Relaxed structures: HfTaNb

Films of HfTaNb with (11-20) faces were cut to different thicknesses. Each has the bulk's composition, and bare surfaces. The in-plane lattice was held at the bulk's, and all atoms relaxed.

The (11-20) surface of HfTaNb (P3m1), 4.7 Å film, relaxed in r2SCAN:
6
Lattice="2.9681 0 0 0 8.22 0 0 0 15.3454" pbc="T T F"
Hf 2.934 4.098 6.493
Nb 1.947 6.9 6.609
Ta 1.208 1.332 6.703
Ta 1.208 5.442 8.643
Nb 1.947 2.79 8.737
Hf 2.934 8.208 8.853

The (11-20) surface of HfTaNb (P3m1), 4.7 Å film, relaxed in PBEsol:
6
Lattice="2.9387 0 0 0 8.138 0 0 0 15.3454" pbc="T T F"
Hf 2.911 4.057 6.486
Nb 1.943 6.833 6.619
Ta 1.174 1.317 6.7
Ta 1.174 5.386 8.645
Nb 1.943 2.765 8.727
Hf 2.911 8.126 8.86

The (11-20) surface of HfTaNb (P3m1), 7.0 Å film, relaxed in r2SCAN:
9
Lattice="2.9681 0 0 0 8.22 0 0 0 17.6907" pbc="T T F"
Hf 2.938 4.081 6.546
Ta 1.289 1.382 6.592
Nb 1.84 6.867 6.566
Hf 0.036 0.001 8.845
Nb 2.005 2.726 8.845
Ta 1.122 5.492 8.845
Ta 1.289 1.382 11.098
Hf 2.938 4.081 11.145
Nb 1.84 6.867 11.124

The (11-20) surface of HfTaNb (P3m1), 7.0 Å film, relaxed in PBEsol:
9
Lattice="2.9387 0 0 0 8.138 0 0 0 17.6907" pbc="T T F"
Hf 2.916 4.048 6.549
Ta 1.257 1.36 6.611
Nb 1.842 6.799 6.585
Hf 0.033 0.001 8.845
Nb 1.989 2.712 8.845
Ta 1.093 5.425 8.845
Ta 1.257 1.36 11.079
Hf 2.916 4.048 11.142
Nb 1.842 6.799 11.106

The (11-20) surface of HfTaNb (P3m1), 9.4 Å film, relaxed in r2SCAN:
12
Lattice="2.9681 0 0 0 8.22 0 0 0 20.0361" pbc="T T F"
Hf 2.88 4.066 6.501
Ta 1.243 1.382 6.63
Nb 1.898 6.918 6.588
Ta 1.173 5.466 8.726
Nb 1.968 2.716 8.832
Hf 0.047 0.002 8.883
Hf 0.047 4.112 11.153
Nb 1.968 6.826 11.204
Ta 1.173 1.357 11.31
Nb 1.898 2.808 13.448
Ta 1.243 5.492 13.407
Hf 2.88 8.176 13.535

The (11-20) surface of HfTaNb (P3m1), 9.4 Å film, relaxed in PBEsol:
12
Lattice="2.9387 0 0 0 8.138 0 0 0 20.0361" pbc="T T F"
Hf 2.89 4.043 6.522
Nb 1.903 6.832 6.614
Ta 1.206 1.346 6.653
Nb 1.952 2.701 8.817
Ta 1.143 5.42 8.758
Hf 0.023 0.002 8.895
Hf 0.023 4.071 11.141
Nb 1.952 6.77 11.219
Ta 1.143 1.351 11.278
Nb 1.903 2.763 13.422
Ta 1.206 5.415 13.383
Hf 2.89 8.112 13.515

The (11-20) surface of HfTaNb (P3m1), 11.7 Å film, relaxed in r2SCAN:
15
Lattice="2.9681 0 0 0 8.22 0 0 0 22.3815" pbc="T T F"
Hf 2.909 4.064 6.494
Ta 1.262 1.377 6.597
Nb 1.877 6.898 6.56
Ta 1.151 5.471 8.742
Hf 0.027 0 8.835
Nb 1.978 2.743 8.811
Ta 1.262 1.364 11.191
Hf 0.018 4.131 11.191
Nb 1.847 6.831 11.191
Hf 0.027 0 13.547
Nb 1.978 2.743 13.571
Ta 1.151 5.471 13.64
Ta 1.262 1.377 15.785
Nb 1.877 6.898 15.822
Hf 2.909 4.064 15.887

The (11-20) surface of HfTaNb (P3m1), 11.7 Å film, relaxed in PBEsol:
15
Lattice="2.9387 0 0 0 8.138 0 0 0 22.3815" pbc="T T F"
Hf 2.914 4.045 6.527
Ta 1.225 1.341 6.638
Nb 1.881 6.818 6.598
Nb 1.964 2.72 8.816
Ta 1.123 5.415 8.784
Hf 0.018 0.001 8.865
Ta 1.229 1.371 11.191
Hf 2.932 4.08 11.191
Nb 1.851 6.766 11.191
Hf 0.018 0.001 13.517
Nb 1.964 2.72 13.565
Ta 1.123 5.415 13.598
Ta 1.225 1.341 15.744
Nb 1.881 6.818 15.783
Hf 2.914 4.045 15.855
